Crystal record: Li2Ni2BiO6 (C2221)

The starting structure is Materials Project mp-1569254.

Method
VASP relaxed the atoms and the lattice in PBE+U, with PBE PAW potentials (Li_sv, O, Ni_pv, Bi), a 520 eV cutoff, Gaussian smearing of 0.05 eV, U = 6.2 eV on Ni d and 5×5×2 k-points along the computed cell's own vectors. r2SCAN was run once at that geometry, with no U, from the same starting spins. The spins are collinear and spin–orbit coupling is left out, so no moment has an orbital part. An atom's moment is the part within a sphere round it, so the atoms' moments needn't add up to the cell's. In a test, such moments on V to Ni lay typically 0.2 to 0.4 μB from measured ordered moments. In a test, a search of spin orders like the one below ended with antiparallel spins for three in four known antiferromagnets, and with parallel ones for seven in eight ferromagnets.

Computing times, on virtual CPUs of a shared server
Method | k-points | Work | Runs | Total CPU time
PBE+U (VASP) | 5×5×2 | 1 cell of 22 atoms, relaxed | 8 | 2.4 h
r2SCAN (VASP) | 5×5×2 | 1 cell of 22 atoms, fixed geometry | 1 | 37 min
A total includes any relaxation, mostly from another method's geometry, and further runs for band edges, spin states, other properties or references, whose cells and meshes can differ.

A machine-learned potential finds that the relaxed structure, once disturbed, distorts and gains about 9 meV per atom or more. The PBE+U formation energy is against the pure elements, each relaxed by the same method but with no U on Ni. It includes the fitted corrections of Wang et al. (2021) that the Materials Project uses: −0.687 eV for each O and −2.541 eV for each Ni. In a test on known compounds, such values lay typically 0.05 eV per atom from measured enthalpies, and over 0.18 in one case of ten. It doesn't show whether the crystal is stable against other compounds.

Structure
The crystal is orthorhombic, C2221 (No. 20), with a = 5.365 Å, b = 9.166 Å, c = 10.151 Å. These and the sites are of the conventional cell, and the computed one has 22 atoms.

Element | Site | Position | Spin moment in PBE+U (μB) | Spin moment in r2SCAN (μB)
Li | 4a | 0.8981, 0, 0 | 0.00 | 0.00
Li | 4a | 0.3987, 0, 0 | 0.00 | 0.00
O | 8c | 0.1502, 0.2700, 0.1491 | −0.04 | 0.02
O | 8c | 0.3502, 0.0740, 0.3576 | −0.02 | 0.04
O | 8c | 0.1567, 0.0661, 0.8660 | 0.08 | 0.15
Ni | 4b | 0, 0.0940, 1/4 | 1.75 | 1.62
Ni | 4b | 0, 0.4237, 1/4 | 1.20 | 0.91
Bi | 4b | 0, 0.2379, 3/4 | 0.00 | −0.01

Results
Property | Method and value
Net spin moment of the 22-atom cell | PBE+U gives 6.00 μB, r2SCAN gives 5.99 μB
Formation energy | PBE+U gives −1.507 eV/atom
Volume | PBE+U gives 11.35 Å³ per atom

In PBE+U the state given has parallel spins, and a gap at the computed k-points. Its spins started with sizes of 1 μB on Ni. The crystal was first relaxed from a start with parallel spins, and two other patterns of signs were then tried at that geometry. The first state is the one given. The nearest other had antiparallel spins that cancel, and lay 1 meV per atom of Ni above it. So small a difference leaves the true order open. The relaxation kept the symmetry of the atoms and their starting spins. Any distortions of under 0.02 Å were then averaged out.